Relaxed structures: Si2CGe

Films of Si2CGe with (100) faces were cut to different thicknesses. Each has the bulk's composition, and bare surfaces. Indices refer to the conventional cell of the ordered crystal (Pmn21). The in-plane lattice was held at the bulk's, and all atoms relaxed.

Si2CGe (Pmn21), relaxed in LDA (GPAW):
{"group": "Pmn2_1", "cell": {"a": 3.363, "b": 7.118, "c": 4.838}, "sites": [["C", "2a", 0, 0.9067, 0.9956], ["Ge", "2a", 0, 0.363, 0.9861], ["Si", "2a", 0, 0.0902, 0.7075], ["Si", "2a", 0, 0.6715, 0.8107]]}

The (100) surface of Si2CGe (Pmn21), 5.0 Å film, relaxed in LDA (GPAW):
12
Lattice="7.1184 0 0 0 4.8382 0 0 0 16.3633" pbc="T T F"
Ge 2.62 0.163 5.863
C 6.423 4.624 6.709
Si 0.828 3.65 6.818
Si 4.697 4.084 6.793
Si 6.45 0.941 8.182
Si 2.232 1.043 8.182
Ge 4.362 2.158 8.182
C 0.757 2.263 8.182
Si 0.828 3.65 9.546
Si 4.697 4.084 9.571
C 6.423 4.624 9.654
Ge 2.62 0.163 10.5

The (100) surface of Si2CGe (Pmn21), 6.7 Å film, relaxed in LDA (GPAW):
16
Lattice="7.1184 0 0 0 4.8382 0 0 0 18.045" pbc="T T F"
Ge 2.579 0.195 5.945
Si 4.736 4.121 6.747
C 6.456 4.634 6.766
Si 0.833 3.642 6.924
Ge 4.445 2.199 7.985
Si 6.463 0.985 8.147
Si 2.29 1.251 8.162
C 0.725 2.326 8.251
C 6.394 4.745 9.794
Si 0.656 3.404 9.898
Si 4.828 3.67 9.883
Ge 2.673 4.618 10.06
Si 6.286 1.222 11.121
Si 2.382 1.702 11.298
C 0.662 2.215 11.28
Ge 4.539 2.614 12.1

The (100) surface of Si2CGe (Pmn21), 8.4 Å film, relaxed in LDA (GPAW):
20
Lattice="7.1184 0 0 0 4.8382 0 0 0 19.7267" pbc="T T F"
Ge 2.561 0.136 5.836
Si 4.727 4.164 6.775
C 6.443 4.686 6.784
Si 0.801 3.683 6.935
Si 2.28 1.27 7.994
Ge 4.445 2.229 8.029
Si 6.456 0.979 8.223
C 0.712 2.322 8.252
Si 0.708 3.367 9.863
Si 4.783 3.817 9.863
Ge 2.615 4.753 9.863
C 6.451 4.765 9.863
Si 6.456 0.979 11.503
C 0.712 2.322 11.474
Si 2.28 1.27 11.732
Ge 4.445 2.229 11.698
Si 0.801 3.683 12.792
C 6.443 4.686 12.942
Si 4.727 4.164 12.952
Ge 2.561 0.136 13.89

The (100) surface of Si2CGe (Pmn21), 10.1 Å film, relaxed in LDA (GPAW):
24
Lattice="7.1184 0 0 0 4.8382 0 0 0 21.4084" pbc="T T F"
Ge 2.613 0.138 5.895
Si 4.783 4.154 6.812
C 6.497 4.7 6.837
Si 0.857 3.698 6.983
Ge 4.474 2.178 7.947
Si 2.292 1.272 8.056
Si 6.513 1.011 8.255
C 0.758 2.352 8.308
Si 4.781 3.883 9.686
Si 0.708 3.373 9.94
C 6.472 4.753 9.876
Ge 2.615 4.775 9.953
Si 6.411 0.953 11.469
C 0.646 2.334 11.533
Ge 4.503 2.356 11.455
Si 2.337 1.464 11.723
C 6.361 4.771 13.1
Si 0.606 3.43 13.154
Si 4.827 3.691 13.353
Ge 2.644 4.597 13.461
Si 6.261 1.279 14.426
Si 2.335 1.735 14.596
C 0.621 2.281 14.572
Ge 4.505 2.557 15.513
